Relaxed structures: Ag3In

In Ag3In, a fraction x of the Ag atoms was replaced by Cd. Every composition used one cell of 8 atoms with 6 of these sites, and the atoms and the lattice relaxed.

CdAg5In2 (I4/mmm), unstable to distortion according to a learned potential, relaxed in PBEsol (VASP):
{"group": "I4/mmm", "cell": {"a": 6.007, "c": 8.081}, "sites": [["Ag", "2a", 0, 0, 0], ["Ag", "8f", 0.25, 0.25, 0.25], ["Cd", "2b", 0, 0, 0.5], ["In", "4c", 0, 0.5, 0]]}

Cd3Ag3In2 (Fmmm), relaxed in PBEsol (VASP):
{"group": "Fmmm", "cell": {"a": 8.381, "b": 8.589, "c": 8.669}, "sites": [["Ag", "4b", 0, 0, 0.5], ["Ag", "8c", 0, 0.25, 0.25], ["Cd", "4a", 0, 0, 0], ["Cd", "8e", 0.25, 0.25, 0], ["In", "8d", 0.25, 0, 0.25]]}

Cd3Ag3In2 (Fmmm), relaxed in PBE (our DFT code):
{"group": "Fmmm", "cell": {"a": 8.581, "b": 8.808, "c": 8.902}, "sites": [["Ag", "4b", 0, 0, 0.5], ["Ag", "8c", 0, 0.25, 0.25], ["Cd", "4a", 0, 0, 0], ["Cd", "8e", 0.25, 0.25, 0], ["In", "8d", 0.25, 0, 0.25]]}

Cd3Ag3In2 (Fmmm), relaxed in r2SCAN+D3(BJ)-ATM (our DFT code):
{"group": "Fmmm", "cell": {"a": 8.446, "b": 8.645, "c": 8.694}, "sites": [["Ag", "4b", 0, 0, 0.5], ["Ag", "8c", 0, 0.25, 0.25], ["Cd", "4a", 0, 0, 0], ["Cd", "8e", 0.25, 0.25, 0], ["In", "8d", 0.25, 0, 0.25]]}

Cd5AgIn2 (I4/mmm), unstable to distortion according to a learned potential, relaxed in PBEsol (VASP):
{"group": "I4/mmm", "cell": {"a": 6.207, "c": 8.802}, "sites": [["Ag", "2a", 0, 0, 0], ["Cd", "2b", 0, 0, 0.5], ["Cd", "8f", 0.25, 0.25, 0.25], ["In", "4c", 0, 0.5, 0]]}

Cd3In (Pm-3m), relaxed in r2SCAN (our DFT code):
{"group": "Pm-3m", "cell": {"a": 4.499}, "sites": [["Cd", "3c", 0, 0.5, 0.5], ["In", "1a", 0, 0, 0]]}

Cd3In (Pm-3m), relaxed in r2SCAN+D3(BJ)-ATM (our DFT code):
{"group": "Pm-3m", "cell": {"a": 4.469}, "sites": [["Cd", "3c", 0, 0.5, 0.5], ["In", "1a", 0, 0, 0]]}
